Relaxed structures: Ba2TiSnO6

In Ba2TiSnO6, a fraction x of the Ba atoms was replaced by Sr. Every composition used one cell of 10 atoms with 2 of these sites, and the atoms and the lattice relaxed.

BaSrTiSnO6 (F-43m), relaxed in r2SCAN (VASP):
{"group": "F-43m", "cell": {"a": 8.06}, "sites": [["Ba", "4b", 0, 0, 0.5], ["O", "24g", 0.0057, 0.25, 0.25], ["Sn", "4d", 0.25, 0.25, 0.75], ["Sr", "4a", 0, 0, 0], ["Ti", "4c", 0.25, 0.25, 0.25]]}
